Zr5C4 (R-3m)

The starting structure is a calculated one, made by putting other elements into a structure from the Materials Project or the Crystallography Open Database and relaxing it with the learned potential PET-OMat.

Method
The geometry is from r2SCAN (our DFT code, 500 eV cutoff) under symmetry constraints. Values from PBEsol (our DFT code) and the machine-learned potential PET-OMAD-S follow a separate relaxation.

Computing times, on virtual CPUs of a shared AMD EPYC server
Method | k-points | One run
r2SCAN (our DFT code) | 10×10×10 | 1.7 min on 1 CPU
r2SCAN (VASP) | 10×10×10 | not given
PBEsol (our DFT code) | 10×10×10 | 62 s on 1 CPU
r2SCAN+SOC (our DFT code) | 10×10×10 | 2.9 min on 2 CPUs
OFR2 (VASP) | 10×10×10 | not given
r2SCAN-L (VASP) | 10×10×10 | not given
HSE06 (our DFT code) | 10×10×10 | 2.1 min on 16 CPUs
PET-OMAD-S | n/a | under 1 s on 1 CPU
One run is the wall time to compute the 9-atom cell from scratch, at fixed geometry with those k-points, plus any analysis of its bands, orbitals and charges, which differs between methods.

The formation energy's elemental references include diamond-cubic C. The density of states is a broadened average over interpolated bands, and can be 20% or more from the value at the Fermi level itself.

Properties
Formation energy (eV/atom): r2SCAN gives −0.967, PBEsol gives −0.852, PET-OMAD-S gives −0.854
Volume per atom (Å³): r2SCAN gives 14.56, PBEsol gives 14.15, PET-OMAD-S gives 14.21
Bulk modulus (GPa): PBEsol gives 177, PET-OMAD-S gives 160
Density of states at E_F (states/eV per atom): r2SCAN gives 0.40, PBEsol gives 0.41
Shear modulus (GPa): PBEsol gives 41, PET-OMAD-S gives 62
Highest phonon at Γ (cm⁻¹): PBEsol gives 630, PET-OMAD-S gives 635

It has no band gap in r2SCAN, and the states at the Fermi level are mainly Zr d. It has none in HSE06 either.

Stability
At 0 K, PBEsol finds no imaginary vibration at the zone centre.

Structure
data_Zr5C4
_symmetry_space_group_name_H-M 'R-3m'
_symmetry_Int_Tables_number 166
_cell_length_a 3.347
_cell_length_b 3.347
_cell_length_c 40.497
_cell_angle_alpha 90
_cell_angle_beta 90
_cell_angle_gamma 120
loop_
_atom_site_label
_atom_site_fract_x
_atom_site_fract_y
_atom_site_fract_z
C1 0 0 0.1021
C2 0 0 0.2995
Zr1 0 0 0
Zr2 0 0 0.2027
Zr3 0 0 0.3986